Relaxed structures: TiTcPtAl

The amount of Ge in TiTcPtAl was varied, by putting it in place of one Al atom in cells of 32 and 16 atoms. In each cell the atoms and the lattice relaxed.

TiTcPtAl (F-43m), relaxed in LDA (VASP):
{"group": "F-43m", "cell": {"a": 6.066}, "sites": [["Al", "4b", 0, 0, 0.5], ["Pt", "4d", 0.25, 0.25, 0.75], ["Tc", "4c", 0.25, 0.25, 0.25], ["Ti", "4a", 0, 0, 0]]}

TiTcPtAl (F-43m), relaxed in r2SCAN+rVV10+SOC (our DFT code):
{"group": "F-43m", "cell": {"a": 6.112}, "sites": [["Al", "4b", 0, 0, 0.5], ["Pt", "4d", 0.25, 0.25, 0.75], ["Tc", "4c", 0.25, 0.25, 0.25], ["Ti", "4a", 0, 0, 0]]}

TiTcPtAl (F-43m), relaxed in HSE06 (our DFT code):
{"group": "F-43m", "cell": {"a": 6.107}, "sites": [["Al", "4b", 0, 0, 0.5], ["Pt", "4d", 0.25, 0.25, 0.75], ["Tc", "4c", 0.25, 0.25, 0.25], ["Ti", "4a", 0, 0, 0]]}

Ge substituting for Al in TiTcPtAl (F-43m), 12.5% Ge, relaxed in r2SCAN (our DFT code):
{"group": "F-43m", "cell": {"a": 12.265}, "sites": [["Al", "4c", 0.25, 0.25, 0.25], ["Al", "24f", 0, 0, 0.2505], ["Ge", "4d", 0.25, 0.25, 0.75], ["Pt", "16e", 0.1235, 0.1235, 0.8765], ["Pt", "16e", 0.1245, 0.1245, 0.3755], ["Tc", "16e", 0.1254, 0.1254, 0.1254], ["Tc", "16e", 0.1258, 0.1258, 0.6258], ["Ti", "4a", 0, 0, 0], ["Ti", "4b", 0, 0, 0.5], ["Ti", "24g", 0.0006, 0.25, 0.25]]}

Ge substituting for Al in TiTcPtAl (F-43m), 12.5% Ge, relaxed in PBEsol (our DFT code):
{"group": "F-43m", "cell": {"a": 12.207}, "sites": [["Al", "4c", 0.25, 0.25, 0.25], ["Al", "24f", 0, 0, 0.2505], ["Ge", "4d", 0.25, 0.25, 0.75], ["Pt", "16e", 0.1235, 0.1235, 0.8765], ["Pt", "16e", 0.1245, 0.1245, 0.3755], ["Tc", "16e", 0.1254, 0.1254, 0.1254], ["Tc", "16e", 0.1258, 0.1258, 0.6258], ["Ti", "4a", 0, 0, 0], ["Ti", "4b", 0, 0, 0.5], ["Ti", "24g", 0.0006, 0.25, 0.25]]}

Ge substituting for Al in TiTcPtAl (F-43m), 12.5% Ge, relaxed in r2SCAN+rVV10+SOC (our DFT code):
{"group": "F-43m", "cell": {"a": 12.23}, "sites": [["Al", "4c", 0.25, 0.25, 0.25], ["Al", "24f", 0, 0, 0.2505], ["Ge", "4d", 0.25, 0.25, 0.75], ["Pt", "16e", 0.1236, 0.1236, 0.8764], ["Pt", "16e", 0.1245, 0.1245, 0.3755], ["Tc", "16e", 0.1254, 0.1254, 0.1254], ["Tc", "16e", 0.1258, 0.1258, 0.6258], ["Ti", "4a", 0, 0, 0], ["Ti", "4b", 0, 0, 0.5], ["Ti", "24g", 0.0006, 0.25, 0.25]]}

Ge substituting for Al in TiTcPtAl (F-43m), 25% Ge, relaxed in r2SCAN (our DFT code):
{"group": "P-43m", "cell": {"a": 6.138}, "sites": [["Al", "3d", 0, 0, 0.5], ["Ge", "1b", 0.5, 0.5, 0.5], ["Pt", "4e", 0.2457, 0.2457, 0.7543], ["Tc", "4e", 0.2524, 0.2524, 0.2524], ["Ti", "1a", 0, 0, 0], ["Ti", "3c", 0, 0.5, 0.5]]}

Ge substituting for Al in TiTcPtAl (F-43m), 25% Ge, relaxed in PBEsol (our DFT code):
{"group": "P-43m", "cell": {"a": 6.107}, "sites": [["Al", "3d", 0, 0, 0.5], ["Ge", "1b", 0.5, 0.5, 0.5], ["Pt", "4e", 0.246, 0.246, 0.754], ["Tc", "4e", 0.2524, 0.2524, 0.2524], ["Ti", "1a", 0, 0, 0], ["Ti", "3c", 0, 0.5, 0.5]]}

Ge substituting for Al in TiTcPtAl (F-43m), 25% Ge, relaxed in LDA (VASP):
{"group": "P-43m", "cell": {"a": 6.074}, "sites": [["Al", "3d", 0, 0, 0.5], ["Ge", "1b", 0.5, 0.5, 0.5], ["Pt", "4e", 0.2457, 0.2457, 0.7543], ["Tc", "4e", 0.2524, 0.2524, 0.2524], ["Ti", "1a", 0, 0, 0], ["Ti", "3c", 0, 0.5, 0.5]]}

Ge substituting for Al in TiTcPtAl (F-43m), 25% Ge, relaxed in r2SCAN+rVV10+SOC (our DFT code):
{"group": "P-43m", "cell": {"a": 6.121}, "sites": [["Al", "3d", 0, 0, 0.5], ["Ge", "1b", 0.5, 0.5, 0.5], ["Pt", "4e", 0.246, 0.246, 0.754], ["Tc", "4e", 0.2524, 0.2524, 0.2524], ["Ti", "1a", 0, 0, 0], ["Ti", "3c", 0, 0.5, 0.5]]}
